Relaxed structures: CsKZnSn

One point defect at a time was put into CsKZnSn: Zn vacancy; Sn vacancy; Cs vacancy. The perfect cell has 32 atoms. Its lattice was held, and the atoms relaxed.

CsKZnSn (Ama2), relaxed in r2SCAN+rVV10:
{"group": "Ama2", "cell": {"a": 6.707, "b": 8.183, "c": 11.357}, "sites": [["Cs", "4b", 0.25, 0.343, 0.4994], ["K", "4b", 0.25, 0.3488, 0.1679], ["Sn", "4b", 0.25, 0.263, 0.8392], ["Zn", "4a", 0, 0, 0.321]]}

A neutral Zn vacancy in CsKZnSn (Ama2), 32-atom cell, relaxed in r2SCAN:
{"group": "P2", "cell": {"a": 10.689, "b": 11.48, "c": 10.689, "beta": 100.92}, "sites": [["Cs", "2e", 0.0468, 0.4893, 0.7017], ["Cs", "2e", 0.2007, 0.9896, 0.0481], ["Cs", "2e", 0.2906, 0.0082, 0.4515], ["Cs", "2e", 0.4755, 0.5207, 0.8071], ["K", "2e", 0.043, 0.8187, 0.703], ["K", "2e", 0.1914, 0.3191, 0.0512], ["K", "2e", 0.3023, 0.3413, 0.4576], ["K", "2e", 0.4364, 0.858, 0.7775], ["Sn", "2e", 0.0173, 0.1479, 0.7428], ["Sn", "2e", 0.1501, 0.6415, 0.0167], ["Sn", "2e", 0.2618, 0.666, 0.5045], ["Sn", "2e", 0.4999, 0.1769, 0.2418], ["Zn", "1b", 0, 0.1695, 0.5], ["Zn", "1c", 0.5, 0.1866, 0], ["Zn", "1d", 0.5, 0.6831, 0.5], ["Zn", "2e", 0.2289, 0.6758, 0.2582], ["Zn", "2e", 0.2582, 0.1787, 0.7548]]}

A neutral Zn vacancy in CsKZnSn (Ama2), 32-atom cell, relaxed in PBEsol:
{"group": "P2", "cell": {"a": 10.536, "b": 11.304, "c": 10.536, "beta": 101.65}, "sites": [["Cs", "2e", 0.0469, 0.4891, 0.7019], ["Cs", "2e", 0.2005, 0.9892, 0.0485], ["Cs", "2e", 0.2923, 0.007, 0.4521], ["Cs", "2e", 0.478, 0.5184, 0.8064], ["K", "2e", 0.0434, 0.8215, 0.7019], ["K", "2e", 0.1915, 0.3203, 0.0513], ["K", "2e", 0.3014, 0.3421, 0.4577], ["K", "2e", 0.4378, 0.8575, 0.7823], ["Sn", "2e", 0.0134, 0.148, 0.7455], ["Sn", "2e", 0.1493, 0.6418, 0.0157], ["Sn", "2e", 0.2599, 0.6653, 0.5103], ["Sn", "2e", 0.498, 0.1754, 0.2445], ["Zn", "1b", 0, 0.1701, 0.5], ["Zn", "1c", 0.5, 0.1862, 0], ["Zn", "1d", 0.5, 0.6838, 0.5], ["Zn", "2e", 0.2313, 0.6768, 0.2612], ["Zn", "2e", 0.2575, 0.1788, 0.7552]]}

A neutral Zn vacancy in CsKZnSn (Ama2), 32-atom cell, relaxed in r2SCAN+rVV10:
{"group": "P2", "cell": {"a": 10.58, "b": 11.357, "c": 10.58, "beta": 101.32}, "sites": [["Cs", "2e", 0.0461, 0.4888, 0.7003], ["Cs", "2e", 0.2008, 0.9894, 0.0493], ["Cs", "2e", 0.2925, 0.0074, 0.4522], ["Cs", "2e", 0.4741, 0.5206, 0.8095], ["K", "2e", 0.0423, 0.819, 0.7025], ["K", "2e", 0.1909, 0.3189, 0.0514], ["K", "2e", 0.3021, 0.3412, 0.4564], ["K", "2e", 0.4354, 0.8573, 0.7811], ["Sn", "2e", 0.0154, 0.148, 0.7443], ["Sn", "2e", 0.1513, 0.6417, 0.0158], ["Sn", "2e", 0.2606, 0.666, 0.5075], ["Sn", "2e", 0.4988, 0.1774, 0.2432], ["Zn", "1b", 0, 0.1697, 0.5], ["Zn", "1c", 0.5, 0.1872, 0], ["Zn", "1d", 0.5, 0.6831, 0.5], ["Zn", "2e", 0.2317, 0.6759, 0.2597], ["Zn", "2e", 0.2579, 0.1796, 0.7551]]}

A neutral Sn vacancy in CsKZnSn (Ama2), 32-atom cell, relaxed in r2SCAN:
31
Lattice="-6.8046 8.243 0 6.8046 8.243 0 0 0 -11.4803" pbc="T T T"
Cs -1.71 9.508 -11.468
Cs 5.112 9.508 -11.468
Cs -5.103 6.935 -11.22
K 1.701 10.876 -9.773
K -1.46 5.244 -9.745
K -1.943 13.487 -9.745
K 1.701 2.796 -9.346
Zn -0.042 8.222 -7.896
Zn 3.444 8.222 -7.896
Sn 1.701 6.325 -7.755
Sn -1.887 9.982 -7.5
Sn 5.29 9.982 -7.5
Zn -6.316 8.277 -7.337
Zn -3.891 8.277 -7.337
Cs -1.797 5.516 -5.908
Cs 1.701 11.006 -5.921
Cs -1.605 13.759 -5.908
Cs 1.701 3.11 -5.52
K 1.701 7.068 -3.972
K -1.714 9.557 -3.778
K 5.116 9.557 -3.778
K -5.103 7.248 -3.661
Zn 0.067 12.379 -2.135
Zn 3.335 12.379 -2.135
Zn -0.055 4.152 -2.008
Sn -1.773 6.079 -1.968
Sn 1.701 10.385 -2.003
Zn -3.347 12.395 -2.008
Sn -1.629 14.322 -1.968
Sn 1.701 2.293 -1.615
Cs 1.701 6.914 -0.199

A neutral Sn vacancy in CsKZnSn (Ama2), 32-atom cell, relaxed in PBEsol:
31
Lattice="-6.6556 8.1675 0 6.6556 8.1675 0 0 0 -11.3039" pbc="T T T"
Cs -1.669 9.418 -11.287
Cs 4.997 9.418 -11.287
Cs -4.992 6.874 -11.084
K -1.452 5.197 -9.605
K 1.664 10.824 -9.605
K -1.876 13.364 -9.605
K 1.664 2.768 -9.25
Zn -0.017 8.142 -7.77
Zn 3.345 8.142 -7.77
Sn 1.664 6.199 -7.611
Sn -1.814 9.95 -7.386
Sn 5.142 9.95 -7.386
Zn -6.208 8.195 -7.251
Zn -3.775 8.195 -7.251
Cs -1.741 5.47 -5.795
Cs 1.664 10.904 -5.778
Cs -1.587 13.638 -5.795
Cs 1.664 3.043 -5.444
K 1.664 6.992 -3.909
K -1.68 9.464 -3.732
K 5.007 9.464 -3.732
K -4.992 7.16 -3.649
Zn 0.06 12.27 -2.095
Zn 3.267 12.27 -2.095
Zn -0.041 4.11 -1.983
Zn -3.287 12.277 -1.983
Sn -1.721 6.066 -1.923
Sn 1.664 10.256 -1.936
Sn -1.607 14.233 -1.923
Sn 1.664 2.206 -1.61
Cs 1.664 6.866 -0.167

A neutral Sn vacancy in CsKZnSn (Ama2), 32-atom cell, relaxed in r2SCAN+rVV10:
31
Lattice="-6.7073 8.1828 0 6.7073 8.1828 0 0 0 -11.3567" pbc="T T T"
Cs -1.675 9.425 -11.332
Cs 5.029 9.425 -11.332
Cs -5.03 6.895 -11.099
K -1.44 5.186 -9.651
K 1.677 10.812 -9.652
K -1.914 13.369 -9.651
K 1.677 2.771 -9.242
Zn -0.026 8.16 -7.809
Zn 3.38 8.16 -7.809
Sn 1.677 6.24 -7.679
Sn -1.847 9.934 -7.415
Sn 5.201 9.934 -7.415
Zn -6.24 8.2 -7.258
Zn -3.821 8.2 -7.258
Cs -1.776 5.468 -5.85
Cs -1.578 13.651 -5.85
Cs 1.677 10.975 -5.845
Cs 1.677 3.088 -5.449
K 1.677 7.024 -3.94
K -1.694 9.482 -3.729
K 5.048 9.482 -3.729
K -5.03 7.196 -3.642
Zn 0.067 12.295 -2.119
Zn 3.287 12.295 -2.119
Zn -0.056 4.12 -1.987
Sn -1.745 6.062 -1.96
Sn 1.677 10.293 -1.975
Zn -3.298 12.303 -1.987
Sn -1.609 14.245 -1.96
Sn 1.677 2.252 -1.589
Cs 1.677 6.873 -0.194

A neutral Cs vacancy in CsKZnSn (Ama2), 32-atom cell, relaxed in r2SCAN:
31
Lattice="-6.8046 8.243 0 6.8046 8.243 0 0 0 -11.4803" pbc="T T T"
K -1.58 5.343 -9.566
K 1.701 11.069 -9.63
K -1.822 13.586 -9.566
Zn -3.369 8.125 -7.846
Zn -0.033 16.368 -7.846
Sn -5.103 6.221 -7.694
Zn 0.061 8.151 -7.712
Zn 3.341 8.151 -7.712
Sn -1.653 10.048 -7.668
Sn 5.056 10.048 -7.668
Sn 1.701 6.195 -7.609
K 1.701 2.706 -6.716
Cs -1.66 5.274 -5.751
Cs 1.701 11.059 -5.791
Cs -1.743 13.517 -5.751
K -5.103 7.109 -4.031
K 1.701 6.956 -3.927
K -1.756 9.477 -3.949
K 5.158 9.477 -3.949
Sn 1.701 2.436 -2.828
Zn -0.042 4.276 -2.344
Zn 3.444 4.276 -2.344
Zn 0.061 12.418 -2.062
Zn 3.341 12.418 -2.062
Sn 1.701 10.431 -1.887
Sn -1.771 6.123 -1.835
Sn -1.631 14.366 -1.835
Cs -5.103 7.099 -0.08
Cs -1.979 9.781 -0.088
Cs 5.381 9.781 -0.088
Cs 1.701 6.918 -0.043

A neutral Cs vacancy in CsKZnSn (Ama2), 32-atom cell, relaxed in PBEsol:
31
Lattice="-6.6556 8.1675 0 6.6556 8.1675 0 0 0 -11.3039" pbc="T T T"
K 1.664 10.975 -9.496
K -1.53 5.282 -9.442
K -1.798 13.449 -9.442
Zn -3.283 8.055 -7.747
Zn -0.045 16.222 -7.747
Sn -4.992 6.133 -7.568
Zn 0.073 8.079 -7.595
Zn 3.255 8.079 -7.595
Sn -1.607 10.006 -7.551
Sn 4.934 10.006 -7.551
Sn 1.664 6.089 -7.486
K 1.664 2.675 -6.571
Cs -1.627 5.237 -5.66
Cs 1.664 10.965 -5.694
Cs -1.7 13.404 -5.66
K -4.992 7.027 -3.971
K 1.664 6.911 -3.879
K -1.699 9.384 -3.9
K 5.027 9.384 -3.9
Sn 1.664 2.334 -2.742
Zn -0.03 4.228 -2.304
Zn 3.358 4.228 -2.304
Zn -3.366 4.146 -2.045
Zn 0.038 12.313 -2.045
Sn 1.664 10.321 -1.853
Sn -1.709 6.118 -1.803
Sn -1.619 14.285 -1.803
Cs -4.992 6.969 -0.076
Cs -1.955 9.684 -0.071
Cs 5.283 9.684 -0.071
Cs 1.664 6.897 -0.032

A neutral Cs vacancy in CsKZnSn (Ama2), 32-atom cell, relaxed in r2SCAN+rVV10:
31
Lattice="-6.7073 8.1828 0 6.7073 8.1828 0 0 0 -11.3567" pbc="T T T"
K -1.558 5.28 -9.471
K 1.677 11.003 -9.534
K -1.796 13.462 -9.471
Zn -3.317 8.065 -7.771
Zn -0.037 16.248 -7.771
Sn -5.03 6.152 -7.618
Zn 0.059 8.089 -7.648
Zn 3.294 8.089 -7.648
Sn -1.627 10 -7.596
Sn 4.981 10 -7.596
Sn 1.677 6.123 -7.515
K 1.677 2.679 -6.612
Cs -1.641 5.228 -5.685
Cs 1.677 10.983 -5.728
Cs -1.712 13.411 -5.685
K -5.03 7.041 -3.978
K 1.677 6.922 -3.867
K -1.714 9.402 -3.907
K 5.068 9.402 -3.907
Sn 1.677 2.386 -2.776
Zn -0.041 4.243 -2.316
Zn 3.394 4.243 -2.316
Zn 0.069 12.335 -2.042
Zn 3.284 12.335 -2.042
Sn 1.677 10.329 -1.873
Sn -1.748 6.105 -1.817
Sn -1.606 14.288 -1.817
Cs -5.03 7.109 -0.069
Cs -1.947 9.703 -0.094
Cs 5.3 9.703 -0.094
Cs 1.677 6.876 -0.023
